Computed properties of CrPb4 (Im-3m)

This crystal was derived from CrGa4 (Im-3m) by replacing Ga by Al, then replacing Al by Pb.

Our DFT code relaxed the cell in r2SCAN, with our DFT code's soft PAW datasets, plane waves to 500 eV, Gaussian smearing of 0.1 eV. That geometry also served for PBEsol+SOC (VASP). A copy was also relaxed with PBEsol (our DFT code) and the machine-learned potential MACE-MPA-0.

Computing times, on virtual CPUs of a shared AMD EPYC server
Method | k-points | One run
r2SCAN (our DFT code) | 9×9×9 | 45 s on 1 CPU
r2SCAN (VASP) | 9×9×9 | not given
PBEsol (our DFT code) | 9×9×9 | 35 s on 1 CPU
PBEsol+SOC (VASP) | 9×9×9 | not given
LAK (VASP) | 9×9×9 | not given
HSE06 (our DFT code) | 9×9×9 | 42 s on 16 CPUs
HISS (our DFT code) | 9×9×9 | 32 s on 16 CPUs
MACE-MPA-0 | n/a | under 1 s on 1 CPU
PBEsol+DMFT (w2dynamics) | 10×10×10 | not given
One run is the wall time to compute the 5-atom cell from scratch, at fixed geometry with those k-points, plus any analysis of its bands, orbitals and charges, which differs between methods. DMFT's k-points and times are for primitive cells, which can have fewer atoms, and one run covers its bands and all the iterations of its loop.

r2SCAN tends to overstate a metal's moments. The density of states is a broadened average over interpolated bands, and can be 20% or more from the value at the Fermi level itself. Bulk CrPb4 was computed with parallel spins. At its relaxed geometry under PBEsol, the lower of two antiparallel starts ends about 60 meV per magnetic atom lower, so the moment, gap and stability given are not the ground state's.

Formation energy (eV/atom): r2SCAN gives 0.217, PBEsol gives 0.380, MACE-MPA-0 gives 0.359
Spin moment per atom (μB): r2SCAN gives 0.69, PBEsol gives 0.66, PBEsol+SOC gives 0.65
Volume per atom (Å³): r2SCAN gives 29.78, PBEsol gives 28.37, MACE-MPA-0 gives 30.34
Bulk modulus (GPa): PBEsol gives 47, MACE-MPA-0 gives 31
Density of states at E_F (states/eV per atom): r2SCAN gives 0.53, PBEsol gives 0.64, PBEsol+SOC gives 0.67
Shear modulus (GPa): PBEsol gives 16, MACE-MPA-0 gives 11
Debye temperature from elasticity (K): PBEsol gives 135, MACE-MPA-0 gives 115

It has no band gap in r2SCAN, and the states at the Fermi level are mainly Pb p and Cr d. It has none in HSE06 or HISS either. GAM in the program VASP disagrees on the volume per atom, giving 34.71 Å³. Dynamical mean-field theory (PBEsol+DMFT in w2dynamics; U = 4.5 eV and J = 0.7 eV on Cr d) describes the paramagnet at 600 K. Such results depend on U and J. The paramagnet is a bad metal, in which d electrons of Cr scatter too strongly to form quasiparticles, so it has no mass enhancement. It has unscreened d moments of up to 3.9 μB.

At 0 K, r2SCAN finds it unstable in this magnetic order. In r2SCAN it is unstable against its elements.

Cubic, Im-3m (No. 229), with a = 6.678 Å
Cr 2a (0, 0, 0)
Pb 8c (1/4, 1/4, 1/4)